Relaxed structures: MgZn5S4Te2

In MgZn5S4Te2, every Mg atom was replaced by Be, Ca or Cd. Each began in the structure of MgZn5S4Te2, and the atoms and the lattice relaxed within its symmetry.

MgZn5S4Te2 (P3m1), relaxed in r2SCAN:
{"group": "P3m1", "cell": {"a": 4.002, "c": 19.926}, "sites": [["Mg", "1a", 0, 0, 0.3356], ["S", "1a", 0, 0, 0.799], ["S", "1b", "1/3", "2/3", 0.1031], ["S", "1b", "1/3", "2/3", 0.6474], ["S", "1c", "2/3", "1/3", 0.9507], ["Te", "1a", 0, 0, 0.4751], ["Te", "1c", "2/3", "1/3", 0.2694], ["Zn", "1a", 0, 0, 0.6818], ["Zn", "1b", "1/3", "2/3", 0.5311], ["Zn", "1b", "1/3", "2/3", 0.9858], ["Zn", "1c", "2/3", "1/3", 0.1375], ["Zn", "1c", "2/3", "1/3", 0.8335]]}

BeZn5S4Te2 (P3m1), relaxed in r2SCAN:
{"group": "P3m1", "cell": {"a": 3.931, "c": 19.262}, "sites": [["Be", "1a", 0, 0, 0.3319], ["S", "1a", 0, 0, 0.7961], ["S", "1b", "1/3", "2/3", 0.1138], ["S", "1b", "1/3", "2/3", 0.6376], ["S", "1c", "2/3", "1/3", 0.9546], ["Te", "1a", 0, 0, 0.4583], ["Te", "1c", "2/3", "1/3", 0.2887], ["Zn", "1a", 0, 0, 0.6747], ["Zn", "1b", "1/3", "2/3", 0.5175], ["Zn", "1b", "1/3", "2/3", 0.9922], ["Zn", "1c", "2/3", "1/3", 0.1514], ["Zn", "1c", "2/3", "1/3", 0.8332]]}

BeZn5S4Te2 (P3m1), relaxed in PBEsol:
{"group": "P3m1", "cell": {"a": 3.902, "c": 19.137}, "sites": [["Be", "1a", 0, 0, 0.3318], ["S", "1a", 0, 0, 0.7961], ["S", "1b", "1/3", "2/3", 0.114], ["S", "1b", "1/3", "2/3", 0.6377], ["S", "1c", "2/3", "1/3", 0.9547], ["Te", "1a", 0, 0, 0.4577], ["Te", "1c", "2/3", "1/3", 0.2887], ["Zn", "1a", 0, 0, 0.6747], ["Zn", "1b", "1/3", "2/3", 0.5176], ["Zn", "1b", "1/3", "2/3", 0.9922], ["Zn", "1c", "2/3", "1/3", 0.1515], ["Zn", "1c", "2/3", "1/3", 0.8333]]}

CaZn5S4Te2 (P3m1), unstable to distortion according to a learned potential, relaxed in PBEsol:
{"group": "P3m1", "cell": {"a": 3.968, "c": 20.554}, "sites": [["Ca", "1a", 0, 0, 0.3379], ["S", "1a", 0, 0, 0.8012], ["S", "1b", "1/3", "2/3", 0.0943], ["S", "1b", "1/3", "2/3", 0.6552], ["S", "1c", "2/3", "1/3", 0.9474], ["Te", "1a", 0, 0, 0.4873], ["Te", "1c", "2/3", "1/3", 0.2535], ["Zn", "1a", 0, 0, 0.688], ["Zn", "1b", "1/3", "2/3", 0.5432], ["Zn", "1b", "1/3", "2/3", 0.981], ["Zn", "1c", "2/3", "1/3", 0.1268], ["Zn", "1c", "2/3", "1/3", 0.8343]]}

CdZn5S4Te2 (P3m1), relaxed in PBEsol:
{"group": "P3m1", "cell": {"a": 3.98, "c": 19.905}, "sites": [["Cd", "1a", 0, 0, 0.3396], ["S", "1a", 0, 0, 0.7991], ["S", "1b", "1/3", "2/3", 0.1015], ["S", "1b", "1/3", "2/3", 0.6483], ["S", "1c", "2/3", "1/3", 0.95], ["Te", "1a", 0, 0, 0.4772], ["Te", "1c", "2/3", "1/3", 0.2667], ["Zn", "1a", 0, 0, 0.6825], ["Zn", "1b", "1/3", "2/3", 0.5327], ["Zn", "1b", "1/3", "2/3", 0.9843], ["Zn", "1c", "2/3", "1/3", 0.1349], ["Zn", "1c", "2/3", "1/3", 0.8331]]}

CdZn5S4Te2 (P3m1), held on the lattice of MgZn5S4Te2, relaxed in r2SCAN:
{"group": "P3m1", "cell": {"a": 4.002, "c": 19.924}, "sites": [["Cd", "1a", 0, 0, 0.3391], ["S", "1a", 0, 0, 0.7992], ["S", "1b", "1/3", "2/3", 0.1014], ["S", "1b", "1/3", "2/3", 0.6484], ["S", "1c", "2/3", "1/3", 0.9499], ["Te", "1a", 0, 0, 0.4775], ["Te", "1c", "2/3", "1/3", 0.2667], ["Zn", "1a", 0, 0, 0.6824], ["Zn", "1b", "1/3", "2/3", 0.5324], ["Zn", "1b", "1/3", "2/3", 0.9844], ["Zn", "1c", "2/3", "1/3", 0.1354], ["Zn", "1c", "2/3", "1/3", 0.8331]]}

CdZn5S4Te2 (P3m1), held on the lattice of MgZn5S4Te2, relaxed in PBEsol:
{"group": "P3m1", "cell": {"a": 3.968, "c": 19.854}, "sites": [["Cd", "1a", 0, 0, 0.3397], ["S", "1a", 0, 0, 0.7992], ["S", "1b", "1/3", "2/3", 0.1015], ["S", "1b", "1/3", "2/3", 0.6485], ["S", "1c", "2/3", "1/3", 0.95], ["Te", "1a", 0, 0, 0.4772], ["Te", "1c", "2/3", "1/3", 0.2665], ["Zn", "1a", 0, 0, 0.6825], ["Zn", "1b", "1/3", "2/3", 0.5329], ["Zn", "1b", "1/3", "2/3", 0.9842], ["Zn", "1c", "2/3", "1/3", 0.1347], ["Zn", "1c", "2/3", "1/3", 0.8331]]}
